Relaxed structures: Ni2CuAl4

Films of Ni2CuAl4 were cut with (11-20) or (10-11) faces. Each has the bulk's composition, and bare surfaces. Indices refer to the conventional cell of the ordered crystal (R-3m). The in-plane lattice was held at the bulk's, and all atoms relaxed.

The (11-20) surface of Ni2CuAl4 (R-3m), 10.1 Å film, relaxed in r2SCAN:
35
Lattice="6.9387 0.0026 0 -2.377 6.6166 0 0 0 21.1132" pbc="T T F"
Al 5.745 0.756 6.417
Al -1.184 5.863 6.417
Al 3.358 2.483 6.529
Cu -1.189 3.308 6.518
Al 1.204 4.136 6.529
Ni 1.046 1.7 6.57
Ni 3.516 4.919 6.57
Al 2.379 0.858 8.461
Ni 4.683 1.647 8.517
Al 0.096 2.536 8.539
Al 4.465 4.084 8.539
Ni -0.122 4.972 8.517
Al 2.183 5.761 8.461
Cu 0 0 8.589
Al 5.617 0.772 10.557
Ni 1.079 1.634 10.557
Al 3.349 2.434 10.557
Cu -1.189 3.308 10.557
Al 1.213 4.185 10.557
Ni 3.483 4.985 10.557
Al -1.055 5.847 10.557
Cu 0 0 12.524
Ni 4.683 1.647 12.596
Al 0.096 2.536 12.574
Al 4.465 4.084 12.574
Ni -0.122 4.972 12.596
Al 2.379 0.858 12.652
Al 2.183 5.761 12.652
Ni 1.046 1.7 14.543
Ni 3.516 4.919 14.543
Al 3.358 2.483 14.584
Cu -1.189 3.308 14.595
Al 1.204 4.136 14.584
Al 5.745 0.756 14.696
Al -1.184 5.863 14.696

The (11-20) surface of Ni2CuAl4 (R-3m), 10.1 Å film, relaxed in PBEsol:
35
Lattice="6.9273 0.0001 0 -2.3755 6.6124 0 0 0 21.1132" pbc="T T F"
Al 5.722 0.75 6.405
Al -1.171 5.862 6.405
Al 3.351 2.473 6.518
Cu -1.188 3.306 6.523
Al 1.201 4.139 6.518
Ni 1.036 1.697 6.572
Ni 3.516 4.915 6.572
Al 2.378 0.86 8.464
Ni 4.683 1.642 8.519
Al 0.103 2.54 8.541
Al 4.449 4.072 8.541
Ni -0.132 4.971 8.519
Al 2.174 5.753 8.464
Cu 0 0 8.582
Al 5.604 0.764 10.557
Ni 1.071 1.633 10.557
Al 3.341 2.427 10.557
Cu -1.188 3.306 10.557
Al 1.211 4.185 10.557
Ni 3.481 4.98 10.557
Al -1.052 5.848 10.557
Cu 0 0 12.531
Al 2.378 0.86 12.649
Ni 4.683 1.642 12.595
Al 0.103 2.54 12.572
Al 4.449 4.072 12.572
Ni -0.132 4.971 12.595
Al 2.174 5.753 12.649
Ni 1.036 1.697 14.541
Ni 3.516 4.915 14.541
Al 3.351 2.473 14.596
Cu -1.188 3.306 14.59
Al 1.201 4.139 14.596
Al 5.722 0.75 14.709
Al -1.171 5.862 14.709

The (10-11) surface of Ni2CuAl4 (R-3m), 10.4 Å film, relaxed in r2SCAN:
21
Lattice="6.9387 0.0022 0 -1.1885 3.8812 0 0 0 22.5614" pbc="T T F"
Al 1.268 0.388 6.513
Ni 4.768 3.583 7.096
Al 2.449 2.872 7.394
Cu 0.017 2.128 7.725
Al 4.6 1.409 8.183
Ni 2.285 0.7 8.655
Al 5.666 3.858 9.187
Al 1.276 2.513 9.918
Ni 5.866 1.796 10.455
Al 3.59 1.099 10.779
Cu 1.19 0.364 11.281
Al 4.54 3.513 11.783
Ni 2.264 2.816 12.107
Al -0.084 2.097 12.643
Al 2.464 0.755 13.375
Ni 0.095 0.029 13.906
Al 3.53 3.203 14.379
Cu 1.174 2.482 14.837
Al 5.681 1.74 15.167
Ni 3.362 1.03 15.465
Al 1.111 0.34 16.048

The (10-11) surface of Ni2CuAl4 (R-3m), 10.4 Å film, relaxed in PBEsol:
21
Lattice="6.9273 0.0001 0 -1.1878 3.8788 0 0 0 22.5614" pbc="T T F"
Al 1.257 0.385 6.484
Ni 4.762 3.58 7.104
Al 2.443 2.869 7.37
Cu 0.014 2.125 7.725
Al 4.591 1.406 8.178
Ni 2.269 0.695 8.641
Al 5.643 3.849 9.199
Al 1.278 2.512 9.906
Ni 5.863 1.795 10.47
Al 3.586 1.098 10.765
Cu 1.188 0.364 11.281
Al 4.529 3.508 11.796
Ni 2.252 2.811 12.092
Al -0.09 2.094 12.655
Al 2.473 0.757 13.362
Ni 0.107 0.033 13.921
Al 3.525 3.201 14.384
Cu 1.174 2.481 14.836
Al 5.672 1.737 15.191
Ni 3.353 1.027 15.458
Al 1.118 0.342 16.077
